Relaxed structures: GaP

The crystal structure of GaP was changed from zinc blende to Immm, I-4m2 or wurtzite. The composition was held, and the atoms and the lattice relaxed within each structure's symmetry.

GaP (Fm-3m), relaxed in PBE (VASP):
{"group": "Fm-3m", "cell": {"a": 5.157}, "sites": [["Ga", "4a", 0, 0, 0], ["P", "4b", 0, 0, 0.5]]}

GaP (Fm-3m), relaxed in MS2 (GPAW):
{"group": "Fm-3m", "cell": {"a": 5.121}, "sites": [["Ga", "4a", 0, 0, 0], ["P", "4b", 0, 0, 0.5]]}

GaP (I-4m2), unstable to distortion according to a learned potential, relaxed in PBE (VASP):
{"group": "I-4m2", "cell": {"a": 4.916, "c": 2.767}, "sites": [["Ga", "2d", 0, 0.5, 0.75], ["P", "2a", 0, 0, 0]]}

GaP (I-4m2), unstable to distortion according to a learned potential, relaxed in MS2 (GPAW):
{"group": "I-4m2", "cell": {"a": 4.857, "c": 2.758}, "sites": [["Ga", "2d", 0, 0.5, 0.75], ["P", "2a", 0, 0, 0]]}
